Relaxed structures: SrPdO3

In SrPdO3, a fraction x of the Pd atoms was replaced by Pt. Every composition used one cell of 10 atoms with 2 of these sites, and the atoms and the lattice relaxed.

SrPdO3 (P6322), relaxed in rMS-RPBEl (VASP):
{"group": "P6_322", "cell": {"a": 5.81, "c": 5.408}, "sites": [["O", "6g", 0, 0.2604, 0], ["Pd", "2b", 0, 0, 0.25], ["Sr", "2d", "1/3", "2/3", 0.75]]}

Sr2PdPtO6 (P312), relaxed in PBEsol (our DFT code):
{"group": "P312", "cell": {"a": 5.634, "c": 5.478}, "sites": [["O", "6l", 0.2636, 0.0005, 0.7506], ["Pd", "1a", 0, 0, 0], ["Pt", "1b", 0, 0, 0.5], ["Sr", "1d", "1/3", "2/3", 0.5], ["Sr", "1e", "2/3", "1/3", 0]]}

Sr2PdPtO6 (P312), relaxed in r2SCAN+D3(BJ) (our DFT code):
{"group": "P312", "cell": {"a": 5.655, "c": 5.468}, "sites": [["O", "6l", 0.2638, 0.0005, 0.7508], ["Pd", "1a", 0, 0, 0], ["Pt", "1b", 0, 0, 0.5], ["Sr", "1d", "1/3", "2/3", 0.5], ["Sr", "1e", "2/3", "1/3", 0]]}

Sr2PdPtO6 (P312), relaxed in rMS-RPBEl (VASP):
{"group": "P312", "cell": {"a": 5.782, "c": 5.502}, "sites": [["O", "6l", 0.2604, 0.0004, 0.7511], ["Pd", "1a", 0, 0, 0], ["Pt", "1b", 0, 0, 0.5], ["Sr", "1d", "1/3", "2/3", 0.5], ["Sr", "1e", "2/3", "1/3", 0]]}

SrPtO3 (P6322), relaxed in rMS-RPBEl (VASP):
{"group": "P6_322", "cell": {"a": 5.747, "c": 5.607}, "sites": [["O", "6g", 0, 0.2595, 0], ["Pt", "2b", 0, 0, 0.25], ["Sr", "2d", "1/3", "2/3", 0.75]]}
